Relaxed structures: ScVO4

In ScVO4, one V atom in 8 was replaced by As or Re. All runs used one cell of 48 atoms, in which the atoms and the lattice relaxed.

As substituting for V in ScVO4 (I41/a), 1 in 8, relaxed in HSE06:
{"group": "I-4", "cell": {"a": 6.834, "c": 21.304}, "sites": [["As", "2c", 0, 0.5, 0.25], ["O", "8g", 0.0356, 0.1989, 0.6658], ["O", "8g", 0.0385, 0.1987, 0.1655], ["O", "8g", 0.0411, 0.7002, 0.4155], ["O", "8g", 0.0417, 0.6997, 0.9152], ["O", "8g", 0.0448, 0.2915, 0.2907], ["O", "8g", 0.0483, 0.2895, 0.7907], ["O", "8g", 0.0514, 0.7896, 0.5405], ["O", "8g", 0.0519, 0.7896, 0.0404], ["Sc", "4e", 0, 0, 0.2493], ["Sc", "4f", 0, 0.5, 0.5003], ["Sc", "8g", 0.2484, 0.7505, 0.125], ["V", "2a", 0, 0, 0], ["V", "2b", 0, 0, 0.5], ["V", "2d", 0, 0.5, 0.75], ["V", "8g", 0.2486, 0.2488, 0.626]]}

As substituting for V in ScVO4 (I41/a), 1 in 8, relaxed in PBEsol:
{"group": "I-4", "cell": {"a": 6.833, "c": 21.116}, "sites": [["As", "2c", 0, 0.5, 0.25], ["O", "8g", 0.0326, 0.1989, 0.6666], ["O", "8g", 0.0359, 0.1987, 0.1662], ["O", "8g", 0.0397, 0.7007, 0.4164], ["O", "8g", 0.0408, 0.7002, 0.9158], ["O", "8g", 0.0426, 0.2895, 0.2918], ["O", "8g", 0.0471, 0.2877, 0.7916], ["O", "8g", 0.0515, 0.7877, 0.5412], ["O", "8g", 0.0524, 0.7876, 0.041], ["Sc", "4e", 0, 0, 0.2491], ["Sc", "4f", 0, 0.5, 0.5004], ["Sc", "8g", 0.2483, 0.7511, 0.1248], ["V", "2a", 0, 0, 0], ["V", "2b", 0, 0, 0.5], ["V", "2d", 0, 0.5, 0.75], ["V", "8g", 0.2481, 0.7516, 0.3736]]}

As substituting for V in ScVO4 (I41/a), 1 in 8, relaxed in r2SCAN:
{"group": "I-4", "cell": {"a": 6.853, "c": 21.259}, "sites": [["As", "2c", 0, 0.5, 0.25], ["O", "8g", 0.034, 0.1992, 0.6663], ["O", "8g", 0.0371, 0.1984, 0.1657], ["O", "8g", 0.0401, 0.7009, 0.416], ["O", "8g", 0.0407, 0.7002, 0.9156], ["O", "8g", 0.0432, 0.2914, 0.2911], ["O", "8g", 0.0474, 0.2883, 0.7912], ["O", "8g", 0.0509, 0.7884, 0.5409], ["O", "8g", 0.0516, 0.7883, 0.0407], ["Sc", "4e", 0, 0, 0.2493], ["Sc", "4f", 0, 0.5, 0.5003], ["Sc", "8g", 0.2484, 0.7507, 0.1249], ["V", "2a", 0, 0, 0], ["V", "2b", 0, 0, 0.5], ["V", "2d", 0, 0.5, 0.75], ["V", "8g", 0.2485, 0.2486, 0.6261]]}

Re substituting for V in ScVO4 (I41/a), 1 in 8, spin-polarized, relaxed in HSE06:
{"group": "I-4", "cell": {"a": 6.872, "c": 21.235}, "sites": [["O", "8g", 0.0399, 0.2119, 0.1681], ["O", "8g", 0.0399, 0.7, 0.4164], ["O", "8g", 0.0407, 0.2028, 0.6644], ["O", "8g", 0.0411, 0.7027, 0.9158], ["O", "8g", 0.0473, 0.2897, 0.7908], ["O", "8g", 0.0497, 0.7906, 0.041], ["O", "8g", 0.0501, 0.7899, 0.5405], ["O", "8g", 0.0561, 0.2736, 0.2929], ["Re", "2c", 0, 0.5, 0.25], ["Sc", "4e", 0, 0, 0.2506], ["Sc", "4f", 0, 0.5, 0.0003], ["Sc", "8g", 0.2482, 0.7504, 0.625], ["V", "2a", 0, 0, 0], ["V", "2b", 0, 0, 0.5], ["V", "2d", 0, 0.5, 0.75], ["V", "8g", 0.2488, 0.7496, 0.3753]]}

Re substituting for V in ScVO4 (I41/a), 1 in 8, spin-polarized, relaxed in PBEsol (doubtful):
{"group": "I-4", "cell": {"a": 6.868, "c": 21.056}, "sites": [["O", "8g", 0.0337, 0.7015, 0.4164], ["O", "8g", 0.0361, 0.7018, 0.917], ["O", "8g", 0.0387, 0.2148, 0.168], ["O", "8g", 0.041, 0.2007, 0.666], ["O", "8g", 0.0464, 0.7881, 0.042], ["O", "8g", 0.0465, 0.7865, 0.5414], ["O", "8g", 0.0502, 0.2872, 0.7918], ["O", "8g", 0.0566, 0.2751, 0.2903], ["Re", "2c", 0, 0.5, 0.25], ["Sc", "4e", 0, 0, 0.2472], ["Sc", "4f", 0, 0.5, 0.0006], ["Sc", "8g", 0.2463, 0.7477, 0.6234], ["V", "2a", 0, 0, 0], ["V", "2b", 0, 0, 0.5], ["V", "2d", 0, 0.5, 0.75], ["V", "8g", 0.2488, 0.7511, 0.3766]]}

Re substituting for V in ScVO4 (I41/a), 1 in 8, spin-polarized, relaxed in r2SCAN:
{"group": "I-4", "cell": {"a": 6.89, "c": 21.191}, "sites": [["O", "8g", 0.038, 0.7009, 0.4167], ["O", "8g", 0.0389, 0.2124, 0.1683], ["O", "8g", 0.0394, 0.7029, 0.9163], ["O", "8g", 0.0394, 0.203, 0.665], ["O", "8g", 0.0473, 0.2883, 0.7912], ["O", "8g", 0.0486, 0.7893, 0.0414], ["O", "8g", 0.0489, 0.7885, 0.541], ["O", "8g", 0.0549, 0.2739, 0.2928], ["Re", "2c", 0, 0.5, 0.25], ["Sc", "4e", 0, 0, 0.25], ["Sc", "4f", 0, 0.5, 0.0003], ["Sc", "8g", 0.2482, 0.7495, 0.6247], ["V", "2a", 0, 0, 0], ["V", "2b", 0, 0, 0.5], ["V", "2d", 0, 0.5, 0.75], ["V", "8g", 0.2487, 0.7501, 0.3755]]}
